Relaxed structures: Ga3NP2

In Ga3NP2, every Ga atom was replaced by Al or In. Each began in the structure of Ga3NP2, and the atoms and the lattice relaxed within its symmetry.

Ga3NP2 (P3m1), relaxed in PBEsol (VASP):
{"group": "P3m1", "cell": {"a": 3.638, "c": 8.946}, "sites": [["Ga", "1a", 0, 0, 0.9704], ["Ga", "1b", "1/3", "2/3", 0.3319], ["Ga", "1c", "2/3", "1/3", 0.693], ["N", "1a", 0, 0, 0.7522], ["P", "1b", "1/3", "2/3", 0.0717], ["P", "1c", "2/3", "1/3", 0.4308]]}

Al3NP2 (P3m1), held on the lattice of Ga3NP2, relaxed in PBEsol (VASP):
{"group": "P3m1", "cell": {"a": 3.638, "c": 8.946}, "sites": [["Al", "1a", 0, 0, 0.964], ["Al", "1b", "1/3", "2/3", 0.3323], ["Al", "1c", "2/3", "1/3", 0.6973], ["N", "1a", 0, 0, 0.7522], ["P", "1b", "1/3", "2/3", 0.0693], ["P", "1c", "2/3", "1/3", 0.4349]]}
